Relaxed structures: GaB5P6

Biaxial strain was applied to GaB5P6 in the (001) plane. Positive strain is tensile. Indices refer to the conventional cell of the ordered crystal (Cm). On the hexagonal axes of the simpler crystal in which B and Ga aren't told apart, (001) is of the type {0001}. The atoms and the rest of the lattice relaxed, so that the only stress is the imposed one.

GaB5P6 (Cm), -0.75% biaxial strain in the (001) plane, relaxed in PBE (VASP):
{"group": "Cm", "cell": {"a": 17.207, "b": 3.265, "c": 5.502, "beta": 90.12}, "sites": [["B", "2a", 0.1146, 0, 0.004], ["B", "2a", 0.2282, 0, 0.4995], ["B", "2a", 0.2778, 0.5, 0.9984], ["B", "2a", 0.3835, 0.5, 0.4968], ["B", "2a", 0.4407, 0, 0.9999], ["Ga", "2a", 0.0538, 0.5, 0.5081], ["P", "2a", 0.0548, 0.5, 0.9167], ["P", "2a", 0.1265, 0, 0.3557], ["P", "2a", 0.2233, 0, 0.8685], ["P", "2a", 0.2786, 0.5, 0.3726], ["P", "2a", 0.3872, 0.5, 0.8676], ["P", "2a", 0.4312, 0, 0.362]]}

GaB5P6 (Cm), +0.75% biaxial strain in the (001) plane, relaxed in PBE (VASP):
{"group": "Cm", "cell": {"a": 17.467, "b": 3.314, "c": 5.488, "beta": 90.15}, "sites": [["B", "2a", 0.1145, 0, 0.0039], ["B", "2a", 0.2282, 0, 0.4987], ["B", "2a", 0.2778, 0.5, 0.998], ["B", "2a", 0.3833, 0.5, 0.4961], ["B", "2a", 0.4406, 0, 0.9996], ["Ga", "2a", 0.0541, 0.5, 0.5056], ["P", "2a", 0.0548, 0.5, 0.9168], ["P", "2a", 0.1266, 0, 0.3576], ["P", "2a", 0.2233, 0, 0.869], ["P", "2a", 0.2786, 0.5, 0.373], ["P", "2a", 0.3871, 0.5, 0.8682], ["P", "2a", 0.4311, 0, 0.3634]]}

GaB5P6 (Cm), +1.5% biaxial strain in the (001) plane, relaxed in PBE (VASP):
{"group": "Cm", "cell": {"a": 17.597, "b": 3.339, "c": 5.482, "beta": 90.17}, "sites": [["B", "2a", 0.1145, 0, 0.0038], ["B", "2a", 0.2283, 0, 0.4984], ["B", "2a", 0.2778, 0.5, 0.9979], ["B", "2a", 0.3831, 0.5, 0.4959], ["B", "2a", 0.4405, 0, 0.9995], ["Ga", "2a", 0.0542, 0.5, 0.5043], ["P", "2a", 0.0548, 0.5, 0.9168], ["P", "2a", 0.1267, 0, 0.3585], ["P", "2a", 0.2234, 0, 0.8692], ["P", "2a", 0.2786, 0.5, 0.3731], ["P", "2a", 0.387, 0.5, 0.8684], ["P", "2a", 0.4311, 0, 0.364]]}

GaB5P6 (Cm), +1.5% biaxial strain in the (001) plane, other dimensions held, relaxed in PBE (VASP):
{"group": "Cm", "cell": {"a": 17.597, "b": 3.339, "c": 5.495, "beta": 90.14}, "sites": [["B", "2a", 0.1145, 0, 0.004], ["B", "2a", 0.2282, 0, 0.4983], ["B", "2a", 0.2778, 0.5, 0.9979], ["B", "2a", 0.3831, 0.5, 0.4958], ["B", "2a", 0.4406, 0, 0.9996], ["Ga", "2a", 0.0542, 0.5, 0.5046], ["P", "2a", 0.0548, 0.5, 0.9167], ["P", "2a", 0.1266, 0, 0.3583], ["P", "2a", 0.2234, 0, 0.8692], ["P", "2a", 0.2786, 0.5, 0.3731], ["P", "2a", 0.3871, 0.5, 0.8684], ["P", "2a", 0.4311, 0, 0.3638]]}
